Relaxed structures: AgAu2Sn

In AgAu2Sn, every Ag atom was replaced by Ni, Pd or In. Each began in the structure of AgAu2Sn, and the atoms and the lattice relaxed within its symmetry.

InAu2Sn (F-43m), held on the lattice of AgAu2Sn, relaxed in PBE (GPAW):
{"group": "F-43m", "cell": {"a": 6.818}, "sites": [["Au", "4b", 0, 0, 0.5], ["Au", "4d", 0.25, 0.25, 0.75], ["In", "4c", 0.25, 0.25, 0.25], ["Sn", "4a", 0, 0, 0]]}
